Relaxed structures: ScInN2

In ScInN2, every Sc atom was replaced by Al, Ga or Y. Each began in the structure of ScInN2, and the atoms and the lattice relaxed within its symmetry.

ScInN2 (R-3m), relaxed in LAK (VASP):
{"group": "R-3m", "cell": {"a": 3.275, "c": 31.851}, "sites": [["In", "6c", 0, 0, 0.1236], ["N", "3a", 0, 0, 0], ["N", "3b", 0, 0, 0.5], ["N", "6c", 0, 0, 0.253], ["Sc", "6c", 0, 0, 0.3742]]}

ScInN2 (R-3m), relaxed in rev-vdW-DF2 (CP2K):
{"group": "R-3m", "cell": {"a": 3.266, "c": 31.71}, "sites": [["In", "6c", 0, 0, 0.3769], ["N", "3a", 0, 0, 0], ["N", "3b", 0, 0, 0.5], ["N", "6c", 0, 0, 0.246], ["Sc", "6c", 0, 0, 0.126]]}

AlInN2 (R-3m), relaxed in PBE (VASP):
{"group": "R-3m", "cell": {"a": 3.103, "c": 30.846}, "sites": [["Al", "6c", 0, 0, 0.3711], ["In", "6c", 0, 0, 0.1209], ["N", "3a", 0, 0, 0], ["N", "3b", 0, 0, 0.5], ["N", "6c", 0, 0, 0.2599]]}

AlInN2 (R-3m), relaxed in LAK (VASP):
{"group": "R-3m", "cell": {"a": 3.09, "c": 30.722}, "sites": [["Al", "6c", 0, 0, 0.3709], ["In", "6c", 0, 0, 0.1209], ["N", "3a", 0, 0, 0], ["N", "3b", 0, 0, 0.5], ["N", "6c", 0, 0, 0.2599]]}

AlInN2 (R-3m), relaxed in rev-vdW-DF2 (CP2K):
{"group": "R-3m", "cell": {"a": 3.103, "c": 30.917}, "sites": [["Al", "6c", 0, 0, 0.129], ["In", "6c", 0, 0, 0.3791], ["N", "3a", 0, 0, 0], ["N", "3b", 0, 0, 0.5], ["N", "6c", 0, 0, 0.2399]]}

InGaN2 (R-3m), unstable to distortion according to a learned potential, relaxed in PBE (VASP):
{"group": "R-3m", "cell": {"a": 3.179, "c": 31.28}, "sites": [["Ga", "6c", 0, 0, 0.3722], ["In", "6c", 0, 0, 0.1221], ["N", "3a", 0, 0, 0], ["N", "3b", 0, 0, 0.5], ["N", "6c", 0, 0, 0.2567]]}

InGaN2 (R-3m), unstable to distortion according to a learned potential, relaxed in LAK (VASP):
{"group": "R-3m", "cell": {"a": 3.166, "c": 31.16}, "sites": [["Ga", "6c", 0, 0, 0.3719], ["In", "6c", 0, 0, 0.122], ["N", "3a", 0, 0, 0], ["N", "3b", 0, 0, 0.5], ["N", "6c", 0, 0, 0.257]]}

InGaN2 (R-3m), unstable to distortion according to a learned potential, relaxed in rev-vdW-DF2 (CP2K):
{"group": "R-3m", "cell": {"a": 3.181, "c": 31.313}, "sites": [["Ga", "6c", 0, 0, 0.3721], ["In", "6c", 0, 0, 0.1221], ["N", "3a", 0, 0, 0], ["N", "3b", 0, 0, 0.5], ["N", "6c", 0, 0, 0.2569]]}

YInN2 (R-3m), relaxed in PBE (VASP):
{"group": "R-3m", "cell": {"a": 3.425, "c": 32.813}, "sites": [["In", "6c", 0, 0, 0.3743], ["N", "3a", 0, 0, 0], ["N", "3b", 0, 0, 0.5], ["N", "6c", 0, 0, 0.2513], ["Y", "6c", 0, 0, 0.1231]]}

YInN2 (R-3m), relaxed in LAK (VASP):
{"group": "R-3m", "cell": {"a": 3.431, "c": 32.969}, "sites": [["In", "6c", 0, 0, 0.126], ["N", "3a", 0, 0, 0], ["N", "3b", 0, 0, 0.5], ["N", "6c", 0, 0, 0.248], ["Y", "6c", 0, 0, 0.377]]}

YInN2 (R-3m), relaxed in rev-vdW-DF2 (CP2K):
{"group": "R-3m", "cell": {"a": 3.423, "c": 32.747}, "sites": [["In", "6c", 0, 0, 0.1255], ["N", "3a", 0, 0, 0], ["N", "3b", 0, 0, 0.5], ["N", "6c", 0, 0, 0.249], ["Y", "6c", 0, 0, 0.3768]]}

YInN2 (R-3m), held on the lattice of ScInN2, relaxed in PBE (VASP):
{"group": "R-3m", "cell": {"a": 3.272, "c": 31.787}, "sites": [["In", "6c", 0, 0, 0.3741], ["N", "3a", 0, 0, 0], ["N", "3b", 0, 0, 0.5], ["N", "6c", 0, 0, 0.252], ["Y", "6c", 0, 0, 0.1229]]}

YInN2 (R-3m), held on the lattice of ScInN2, relaxed in LAK (VASP):
{"group": "R-3m", "cell": {"a": 3.276, "c": 31.86}, "sites": [["In", "6c", 0, 0, 0.3738], ["N", "3a", 0, 0, 0], ["N", "3b", 0, 0, 0.5], ["N", "6c", 0, 0, 0.2526], ["Y", "6c", 0, 0, 0.1228]]}

YInN2 (R-3m), held on the lattice of ScInN2, relaxed in rev-vdW-DF2 (CP2K):
{"group": "R-3m", "cell": {"a": 3.266, "c": 31.712}, "sites": [["In", "6c", 0, 0, 0.3743], ["N", "3a", 0, 0, 0], ["N", "3b", 0, 0, 0.5], ["N", "6c", 0, 0, 0.2518], ["Y", "6c", 0, 0, 0.123]]}
